LaTiAl2O6 (P4/nbm)

This crystal was modelled from LaYAl2O6 (I-42m; itself made from LaAlO3 by substitution) by replacing Y by Bi, then rearranging the Bi and La atoms into a pattern of space group P4/nbm, then replacing Bi by Ti.

Our DFT code relaxed the cell in PBEsol, with our DFT code's soft PAW datasets, plane waves to 420 eV, Gaussian smearing of 0.1 eV. That geometry also served for r2SCAN (our DFT code). A copy was also relaxed with the machine-learned potential MACE-MPA-0.

Computing times, on virtual CPUs of a shared Intel Xeon (Granite Rapids) server
Method | k-points | One run
PBEsol (our DFT code) | 6×6×4 | 2.3 min on 2 CPUs
r2SCAN (our DFT code) | 6×6×4 | 3.1 min on 2 CPUs
MACE-MPA-0 | n/a | under 1 s on 1 CPU
One run is the wall time to compute the 20-atom cell from scratch, at fixed geometry with those k-points, plus any analysis of its bands, orbitals and charges, which differs between methods.

A machine-learned potential finds that this structure, once disturbed, distorts and gains at least 89 meV per atom. Bulk LaTiAl2O6 was computed with parallel spins. At its relaxed geometry under PBEsol, one antiparallel start ends within 15 meV per magnetic atom, so the true order is left open.

Tetragonal, P4/nbm (No. 125, origin choice 1), with a = 5.198 Å, c = 7.441 Å
O 8m (0.320, 0.180, 0.268), 2b (0, 0, 1/2), 2a (0, 0, 0)
Al 4g (0, 0, 0.263)
Ti 2d (0, 1/2, 1/2)
La 2c (0, 1/2, 0)

Property | PBEsol | MACE-MPA-0 | r2SCAN
Band gap (eV) | 0.00 | n/a | 0.80
Formation energy (eV/atom) | −2.953 | −3.041 | n/a
Spin moment per atom (μB) | 0.10 | n/a | 0.10
Volume per atom (Å³) | 10.05 | 10.38 | n/a

It has no band gap in PBEsol, and the states at the Fermi level are mainly Ti d. Local-orbital PBE in the program CP2K has no result, as it didn't converge within the allowed steps.

At 0 K, MACE-MPA-0 finds it unstable, with imaginary vibration at the zone centre (down to 292i cm⁻¹).